Relaxed structures: ZnO

Films of ZnO with (110) faces were cut to different thicknesses. Each has the bulk's composition, and bare surfaces. The in-plane lattice was held at the bulk's, and all atoms relaxed.

The (110) surface of ZnO (F-43m), 6.4 Å film, relaxed in LDA (CP2K):
8
Lattice="4.5145 0 0 0 3.1923 0 0 0 17.8268" pbc="T T F"
O 1.206 0 6.501
Zn 2.085 1.596 6.775
Zn 0.037 0 8.037
O 3.445 1.596 8.138
O 1.187 0 9.689
Zn 2.294 1.596 9.79
Zn 4.342 0 11.052
O 3.463 1.596 11.325

The (110) surface of ZnO (F-43m), 8.0 Å film, relaxed in r2SCAN (VASP):
10
Lattice="4.5638 0 0 0 3.2271 0 0 0 19.4358" pbc="T T F"
O 1.207 0 6.492
Zn 2.097 1.614 6.719
Zn 0.036 0 8.064
O 3.473 1.614 8.103
O 1.173 0 9.718
Zn 2.315 1.614 9.718
O 3.473 1.614 11.333
Zn 0.036 0 11.372
Zn 2.097 1.614 12.717
O 1.207 0 12.944

The (110) surface of ZnO (F-43m), 8.0 Å film, relaxed in PBEsol (VASP):
10
Lattice="4.5586 0 0 0 3.2234 0 0 0 19.4358" pbc="T T F"
O 1.201 0 6.479
Zn 2.082 1.612 6.736
Zn 0.042 0 8.063
O 3.475 1.612 8.102
O 1.176 0 9.718
Zn 2.319 1.612 9.718
O 3.475 1.612 11.334
Zn 0.042 0 11.372
Zn 2.082 1.612 12.7
O 1.201 0 12.957

The (110) surface of ZnO (F-43m), 8.0 Å film, relaxed in LDA (CP2K):
10
Lattice="4.5145 0 0 0 3.1923 0 0 0 19.4358" pbc="T T F"
O 1.187 0 6.517
Zn 2.069 1.596 6.759
Zn 0.04 0 8.082
O 3.44 1.596 8.121
O 1.164 0 9.718
Zn 2.293 1.596 9.718
O 3.44 1.596 11.315
Zn 0.04 0 11.353
Zn 2.069 1.596 12.676
O 1.187 0 12.918

The (110) surface of ZnO (F-43m), 9.7 Å film, relaxed in LDA (CP2K):
12
Lattice="4.5145 0 0 0 3.1923 0 0 0 21.0447" pbc="T T F"
O 1.184 0 6.519
Zn 2.063 1.596 6.775
Zn 0.027 0 8.073
O 3.43 1.596 8.138
O 1.163 0 9.706
Zn 2.292 1.596 9.755
Zn 0.035 0 11.29
O 3.42 1.596 11.339
O 1.173 0 12.907
Zn 2.284 1.596 12.972
Zn 4.32 0 14.27
O 3.441 1.596 14.525

The (110) surface of ZnO (F-43m), 11.3 Å film, relaxed in LDA (CP2K):
14
Lattice="4.5145 0 0 0 3.1923 0 0 0 22.6536" pbc="T T F"
O 1.176 0 6.529
Zn 2.057 1.596 6.777
Zn 0.023 0 8.087
O 3.425 1.596 8.138
O 1.155 0 9.721
Zn 2.283 1.596 9.748
Zn 0.04 0 11.327
O 3.423 1.596 11.327
O 1.155 0 12.933
Zn 2.283 1.596 12.906
O 3.425 1.596 14.515
Zn 0.023 0 14.567
Zn 2.057 1.596 15.877
O 1.176 0 16.125
